Relaxed structures: Na2Al2SiGe

In Na2Al2SiGe, one Na atom in 8 (next to 4 Al, 4 Ge, 4 Na and 1 Si) was replaced by Ti or Zr. All runs used one cell of 24 atoms, in which the atoms and the lattice relaxed.

Ti substituting for Na (next to 4 Al, 4 Ge, 4 Na and 1 Si) in Na2Al2SiGe (P4mm), 1 in 8, spin-polarized, relaxed in PBE (GPAW):
{"group": "I4mm", "cell": {"a": 8.327, "c": 14.798}, "sites": [["Al", "8d", 0, 0.2548, 0.5079], ["Al", "8d", 0, 0.2577, 0.9939], ["Ge", "8c", 0.2409, 0.2409, 0.1125], ["Na", "2a", 0, 0, 0.6868], ["Na", "4b", 0, 0.5, 0.1848], ["Na", "8c", 0.2338, 0.2338, 0.3197], ["Si", "2a", 0, 0, 0.4119], ["Si", "2a", 0, 0, 0.8993], ["Si", "4b", 0, 0.5, 0.3941], ["Ti", "2a", 0, 0, 0.1078]]}

Zr substituting for Na (next to 4 Al, 4 Ge, 4 Na and 1 Si) in Na2Al2SiGe (P4mm), 1 in 8, relaxed in PBE (GPAW):
{"group": "I4mm", "cell": {"a": 8.399, "c": 14.567}, "sites": [["Al", "8d", 0, 0.2521, 0.5052], ["Al", "8d", 0, 0.258, 0.9948], ["Ge", "8c", 0.2454, 0.2454, 0.1115], ["Na", "2a", 0, 0, 0.6869], ["Na", "4b", 0, 0.5, 0.184], ["Na", "8c", 0.2379, 0.2379, 0.3203], ["Si", "2a", 0, 0, 0.4048], ["Si", "2a", 0, 0, 0.9016], ["Si", "4b", 0, 0.5, 0.3944], ["Zr", "2a", 0, 0, 0.1231]]}
